HfSi3C4 (P-4m2)

This crystal was modelled from TiSi3C4 (P-4m2; itself made from SiC by substitution) by replacing Ti by Hf.

How was it computed?
The geometry is from PBEsol (VASP, 520 eV cutoff) under symmetry constraints. Single-point runs followed with the hybrid PBE0 (VASP) and MS2 (VASP). Values from the machine-learned potential MACE-MPA-0 follow a separate relaxation.

Computing times, on virtual CPUs of a shared server
Method | k-points | One run
PBEsol (VASP) | 12×12×4 | 2.7 min on 1 CPU
MS2 (VASP) | 12×12×4 | 6 min on 2 CPUs
PBE0 (VASP) | 6×6×2 | 5.3 min on 12 CPUs
MACE-MPA-0 | n/a | under 1 s on 1 CPU
One run is the wall time to compute the 8-atom cell from scratch, at fixed geometry with those k-points, plus any analysis of its bands, orbitals and charges, which differs between methods.

The formation energy's elemental references include diamond-cubic C.

Where are the atoms?
The crystal is tetragonal (P-4m2). Its primitive cell in fractional coordinates:
a, b, c = 3.183, 3.183, 9.16 Å; α, β, γ = 90°, 90°, 90°
C 0 0.5 0.1524
C 0.5 0 0.8476
C 0 0.5 0.6157
C 0.5 0 0.3843
Si 0.5 0.5 0.7338
Si 0 0 0.5
Si 0.5 0.5 0.2662
Hf 0 0 0

Hf has 4 C at 2.12 Å; Si has 4 C at 1.90 to 1.92 Å.

What does the calculation predict?
Property | Method and value
Band gap (eV) | PBEsol gives 0.54, PBE0 gives 2.13, MS2 gives 0.87
Formation energy (eV/atom) | PBEsol gives −0.098, MACE-MPA-0 gives −0.095
Volume per atom (Å³) | PBEsol gives 11.60, MACE-MPA-0 gives 11.82
Harmonic-mean electron mass (m_e) | PBEsol gives 0.373, MS2 gives 0.388

In PBEsol the gap is indirect. The tight-binding model GFN1-xTB disagrees on the harmonic-mean electron mass, giving 0.780 m_e.

What is known of its stability?
At 0 K, PBEsol finds it unstable against strain.